Relaxed structures: MgLa2O4

In MgLa2O4, every La atom was replaced by Ti, In or Lu. Each began in the structure of MgLa2O4, and the atoms and the lattice relaxed within its symmetry.

MgLa2O4 (I4/mmm), unstable to distortion according to a learned potential, relaxed in PBE (VASP):
{"group": "I4/mmm", "cell": {"a": 3.923, "c": 12.547}, "sites": [["La", "4e", 0, 0, 0.3629], ["Mg", "2a", 0, 0, 0], ["O", "4c", 0, 0.5, 0], ["O", "4e", 0, 0, 0.1785]]}

MgIn2O4 (I4/mmm), unstable to distortion according to a learned potential, relaxed in PBE (VASP):
{"group": "I4/mmm", "cell": {"a": 3.847, "c": 11.351}, "sites": [["In", "4e", 0, 0, 0.3633], ["Mg", "2a", 0, 0, 0], ["O", "4c", 0, 0.5, 0], ["O", "4e", 0, 0, 0.1856]]}

MgLu2O4 (I4/mmm), unstable to distortion according to a learned potential, relaxed in PBE (VASP) (doubtful):
{"group": "I4/mmm", "cell": {"a": 3.759, "c": 11.508}, "sites": [["Lu", "4e", 0, 0, 0.3645], ["Mg", "2a", 0, 0, 0], ["O", "4c", 0, 0.5, 0], ["O", "4e", 0, 0, 0.1836]]}

MgIn2O4 (I4/mmm), held on the lattice of MgLa2O4, relaxed in PBE (VASP):
{"group": "I4/mmm", "cell": {"a": 3.923, "c": 12.547}, "sites": [["In", "4e", 0, 0, 0.3593], ["Mg", "2a", 0, 0, 0], ["O", "4c", 0, 0.5, 0], ["O", "4e", 0, 0, 0.1911]]}
